Crystal record: AuScSn2O6 (Pmm2)

AuScSn2O6 was built from AuInZr2O6 (Pmm2; itself made from PbTiO3 by substitution) by replacing In by Sc, then replacing Zr by Sn.

Method
Structure relaxed by PBEsol in the program VASP.

Computing times, on virtual CPUs of a shared server
Method | k-points | One run
PBEsol (VASP) | 6×3×6 | 2.6 min on 1 CPU
One run is the wall time to compute the 10-atom cell from scratch, at fixed geometry with those k-points, plus any analysis of its bands, orbitals and charges, which differs between methods.

A machine-learned potential finds that this structure, once disturbed, distorts and gains at least 154 meV per atom.

Structure
The crystal is orthorhombic, Pmm2 (No. 25), with a = 3.984 Å, b = 8.515 Å, c = 3.975 Å. Its sites are O 1c (1/2, 0, 0.587), 2g (0, 0.317, 0.484), 2h (1/2, 0.284, 0.987), 1d (1/2, 1/2, 0.576); Sn 2h (1/2, 0.256, 0.478); Sc 1b (0, 1/2, 0.822); Au 1a (0, 0, 0.738). Sc has 4 O at 2.06 to 2.22 Å; Sn has 6 O at 1.97 to 2.23 Å.

Properties
Property | PBEsol
Band gap (eV) | 0.59
Formation energy (eV/atom) | −1.553
Volume per atom (Å³) | 13.48
Harmonic-mean electron mass (m_e) | 0.266

In PBEsol the gap is indirect; the valence edge is mainly O p and Au d. The machine-learned potential SevenNet-0 has no result, as it relaxes the crystal to another structure.